Monoclinic Sr2Ni3F10 from first principles

The starting structure is that of Ba2Mg3F10 (C2/m), with Mg replaced by Ni, and Ba replaced by Sr.

VASP relaxed the atoms and the lattice in PBE+U, with PBE PAW potentials (F, Ni_pv, Sr_sv), a 520 eV cutoff, Gaussian smearing of 0.05 eV, U = 6.2 eV on Ni d and 4×4×3 k-points along the computed cell's own vectors. r2SCAN was run once at that geometry, with no U, from the same starting spins. The spins are collinear and spin–orbit coupling is left out, so no moment has an orbital part. An atom's moment is the part within a sphere round it, so the atoms' moments needn't add up to the cell's. In a test, such moments on V to Ni lay typically 0.2 to 0.4 μB from measured ordered moments. In a test, a search of spin orders like the one below ended with antiparallel spins for three in four known antiferromagnets, and with parallel ones for seven in eight ferromagnets.

Computing times, on virtual CPUs of a shared Intel Xeon server
Method | k-points | Work | Runs | Total CPU time
PBE+U (VASP) | 4×4×3 | 1 cell of 30 atoms, relaxed | 6 | 16 h
r2SCAN (VASP) | 4×4×3 | 1 cell of 30 atoms, fixed geometry | 1 | 12 h
A total includes any relaxation, mostly from another method's geometry, and further runs for band edges, spin states, other properties or references, whose cells and meshes can differ.

A machine-learned potential finds that the relaxed structure, once disturbed, distorts and gains about 10 meV per atom or more. The PBE+U formation energy is against the pure elements, each relaxed by the same method but with no U on Ni. It includes the fitted corrections of Wang et al. (2021) that the Materials Project uses: −0.462 eV for each F and −2.541 eV for each Ni. In a test on known compounds, such values lay typically 0.05 eV per atom from measured enthalpies, and over 0.18 in one case of ten. It doesn't show whether the crystal is stable against other compounds.

The crystal is monoclinic (C2/m). Its 30-atom cell in extended XYZ format, in Å:
30
Lattice="9.1275 -2.9622 0.1113 9.1275 2.9622 0.1113 -2.8043 0 7.0913" pbc="T T T"
F 4.334 1.368 6.879
F 11.117 1.368 0.435
F 11.117 -1.368 0.435
F 4.334 -1.368 6.879
F 4.884 1.512 3.801
F 10.567 1.512 3.513
F 10.567 -1.512 3.513
F 4.884 -1.512 3.801
F 15.648 0 6.004
F -0.197 0 1.31
F 15.088 0 2.007
F 0.363 0 5.307
F 11.865 0 5.174
F 3.586 0 2.14
F 6.675 0 5.85
F 8.776 0 1.464
F 7.725 1.557 3.657
F 7.725 -1.557 3.657
F 4.564 1.481 0.056
F 4.564 -1.481 0.056
Ni 15.367 0 4.031
Ni 0.084 0 3.283
Ni 12.258 0 7.097
Ni 3.193 0 0.217
Ni 9.128 1.436 0.111
Ni 9.128 -1.436 0.111
Sr 12.219 0 2.452
Sr 3.232 0 4.862
Sr 9.212 0 5.196
Sr 6.239 0 2.117

Spin moments in μB, in the same order of atoms:
PBE+U: 0.00 0.05 0.00 −0.05 0.02 −0.03 −0.02 0.03 0.02 −0.02 0.00 0.00 −0.03 0.03 0.00 0.00 0.00 0.00 0.00 0.00 1.84 −1.84 −1.82 1.82 1.84 −1.84 0.00 0.00 0.00 0.00
r2SCAN: 0.00 0.07 0.00 −0.07 0.04 −0.04 −0.04 0.04 0.03 −0.03 0.00 0.00 −0.04 0.04 0.00 0.00 0.00 0.00 0.00 0.00 1.75 −1.75 −1.73 1.73 1.76 −1.76 0.00 0.00 0.00 0.00

Net spin moment of the 30-atom cell: PBE+U gives 0.00 μB, r2SCAN gives 0.01 μB
Formation energy: PBE+U gives −3.063 eV/atom
Volume: PBE+U gives 12.84 Å³ per atom

In PBE+U the state given has antiparallel spins that cancel, and a gap at the computed k-points. Its spins started with sizes of 3 μB on Ni. The crystal was first relaxed from a start with parallel spins, and two other patterns of signs were then tried at that geometry. The lower lay 12 meV per atom of Ni below the first state, so it was relaxed in its turn and is the one given. The first had parallel spins, with a net moment of 12.00 μB for this cell. An order that wasn't tried may lie lower. The relaxation kept the symmetry of the atoms and their starting spins. Any distortions of under 0.02 Å were then averaged out.